TiN2S6 (Fdd2)

TiN2S6 was built from TiP2S6 (Fdd2) by replacing P by N.

Method
PBE: plane-wave DFT (GPAW), gave the structure
PBEsol: plane-wave DFT (VASP), relaxed for itself

Computing times, on virtual CPUs of a shared server
Method | k-points | One run
PBE (GPAW) | 4×4×4 | 12 min on 8 CPUs
PBEsol (VASP) | 4×4×4 | not given
r2SCAN (VASP) | 4×4×4 | not given
One run is the wall time to compute the 18-atom cell from scratch, at fixed geometry with those k-points, plus any analysis of its bands, orbitals and charges, which differs between methods.

An atom moved by 1.7 Å as the cell relaxed, so its bonds may not be those that it was built with. The cell's proportions changed by 48% as it relaxed. The formation energy's elemental references include the S8 molecule.

Structure
The crystal is orthorhombic (Fdd2). Its primitive cell in extended XYZ format, in Å:
18
Lattice="0 6.9027 8.6423 4.7841 0 8.6423 4.7841 6.9027 0" pbc="T T T"
N 4.402 4.527 11.899
N 6.794 5.827 7.578
N 2.774 7.978 7.578
N 5.166 9.279 11.899
S 5.492 4.957 6.929
S 4.076 8.848 6.929
S 9.121 10.228 13.123
S 5.231 10.48 13.123
S 2.839 6.776 8.802
S 6.729 7.029 8.802
S 3.677 8.64 11.388
S 5.891 5.165 11.388
S 8.283 12.092 15.71
S 6.069 8.616 15.71
S 3.1 5.397 11.25
S 6.468 8.408 11.25
Ti 7.176 10.354 14.48
Ti 4.784 6.903 10.159

Properties
Band gap (eV): PBE gives 0.09, PBEsol gives 0.09
Formation energy (eV/atom): PBE gives 0.065, PBEsol gives −0.024
Volume per atom (Å³): PBE gives 31.71, PBEsol gives 29.42

The PBE gap is so narrow that the bands may be crossed or inverted. Local-orbital LDA in the program CP2K has no result, as its relaxation didn't settle in 14 steps. The machine-learned potential MACE-MPA-0 has no result, as its cell changes shape by over a third as it relaxes.

Stability
In PBE it is unstable against its elements.